Relaxed structures: ScNbSi2

Films of ScNbSi2 with (100) faces were cut to different thicknesses. Each has the bulk's composition, and bare surfaces. Indices refer to the conventional cell of the ordered crystal (Pmn21). The in-plane lattice was held at the bulk's, and all atoms relaxed.

The (100) surface of ScNbSi2 (Pmn21), 3.7 Å film, relaxed in PBE (GPAW):
8
Lattice="6.9461 0 0 0 5.1707 0 0 0 14.8431" pbc="T T F"
Si 5.543 2.027 6.301
Si 1.928 0.538 6.449
Sc 2.959 3.186 6.523
Nb 6.483 4.59 6.789
Nb 0.464 2.004 8.055
Sc 3.987 0.601 8.32
Si 5.018 3.124 8.394
Si 1.403 4.613 8.542

The (100) surface of ScNbSi2 (Pmn21), 5.5 Å film, relaxed in PBE (GPAW):
12
Lattice="6.9461 0 0 0 5.1707 0 0 0 16.6862" pbc="T T F"
Si 1.906 0.527 6.404
Si 5.572 2.101 6.374
Sc 2.983 3.147 6.391
Nb 6.48 4.673 6.88
Sc 3.947 0.666 8.343
Nb 0.439 1.875 8.343
Si 4.846 3.281 8.343
Si 1.609 4.305 8.343
Nb 6.48 4.673 9.807
Si 1.906 0.527 10.282
Si 5.572 2.101 10.312
Sc 2.983 3.147 10.295

The (100) surface of ScNbSi2 (Pmn21), 7.4 Å film, relaxed in PBE (GPAW):
16
Lattice="6.9461 0 0 0 5.1707 0 0 0 18.5293" pbc="T T F"
Si 1.838 0.564 6.405
Si 5.595 2.06 6.358
Sc 2.925 3.162 6.513
Nb 6.45 4.613 6.766
Sc 3.982 0.656 8.256
Nb 0.428 1.934 8.321
Si 4.923 3.29 8.329
Si 1.464 4.403 8.358
Si 2.023 0.705 10.201
Si 5.482 1.817 10.172
Nb 6.518 4.52 10.208
Sc 2.964 3.242 10.273
Nb 0.496 2.028 11.764
Sc 4.021 0.576 12.016
Si 5.108 3.15 12.124
Si 1.351 4.646 12.171
